Crystal record: LaScSbTe (R3m)

This crystal was modelled from LaYSbTe (R3m) by replacing Y by Sc.

Method
r2SCAN: meta-GGA DFT (our DFT code), gave the structure
HSE06: hybrid DFT (our DFT code), relaxed for itself

Computing times, on virtual CPUs of a shared AMD EPYC server
Method | k-points | One run
r2SCAN (our DFT code) | 11×11×11 | 1.8 min on 1 CPU
MS1 (VASP) | 11×11×11 | not given
r2SCAN+SOC (our DFT code) | 11×11×11 | 1.7 min on 8 CPUs
HSE06 (our DFT code) | 9×9×9 | 60 s on 8 CPUs
One run is the wall time to compute the 4-atom cell from scratch, at fixed geometry with those k-points, plus any analysis of its bands, orbitals and charges, which differs between methods.

The plasma energy is the unscreened one, from the bands' slopes on the Fermi surface, which was sampled on a fine grid of its own, and not on the k-mesh. It is not the plasmon's energy, which is shifted by transitions between bands. Among metals that have been measured, Drude fits to optical data mostly come within 10% of such values for simple and noble metals. They are up to about 40% lower for transition metals and their compounds, and lower still for strongly correlated ones. The mean over directions is a root mean square. The resistivity is only the part that phonons cause in a perfect, ordered crystal, by the Boltzmann equation with harmonic phonons and no thermal expansion. In tests, half of 74 compounds measured 1.1 to 2 times r2SCAN's value, or 1.2 to 2.1 times PBEsol's, in part from their defects. A quarter measured more, carbides often several times as much, and a few about a third less than was computed. The mean over directions is the inverse of the mean conductivity, and is near a polycrystal's value. HSE06 tends to make a metal's bands too wide and its moments too large, so a GGA is often nearer to measurement.

Structure
The crystal is trigonal (R3m). Its primitive cell in extended XYZ format, in Å:
4
Lattice="-2.1913 3.7954 0 2.1913 3.7954 0 -2.1913 -1.2651 -7.2016" pbc="T T T"
Sc 0 5.061 -3.446
Sb 0 2.53 -1.943
Te -2.191 3.795 -5.125
La -2.191 3.795 -0.007

Stability
At 0 K, r2SCAN finds no imaginary vibration in a supercell of 256 atoms.

Properties
Formation energy (eV/atom): r2SCAN gives −1.470, HSE06 gives −1.457
Volume per atom (Å³): r2SCAN gives 29.95, HSE06 gives 29.50
Resistivity from phonons at 300 K (mean over directions), in μΩ cm: r2SCAN gives 24.1
Drude plasma energy (mean over directions), in eV: r2SCAN gives 3.79

It has no band gap in r2SCAN, and the states at the Fermi level are mainly Sc d and La d. It has none in HSE06 either.